Relaxed structures: SnGeSSe

Films of SnGeSSe with (11-20) faces were cut to different thicknesses. Each has the bulk's composition, and bare surfaces. The in-plane lattice was held at the bulk's, and all atoms relaxed.

SnGeSSe (R3m), relaxed in PBEsol (GPAW):
{"group": "R3m", "cell": {"a": 3.977, "c": 19.864}, "sites": [["Ge", "3a", 0, 0, 0.999], ["S", "3a", 0, 0, 0.7488], ["Se", "3a", 0, 0, 0.2603], ["Sn", "3a", 0, 0, 0.4919]]}
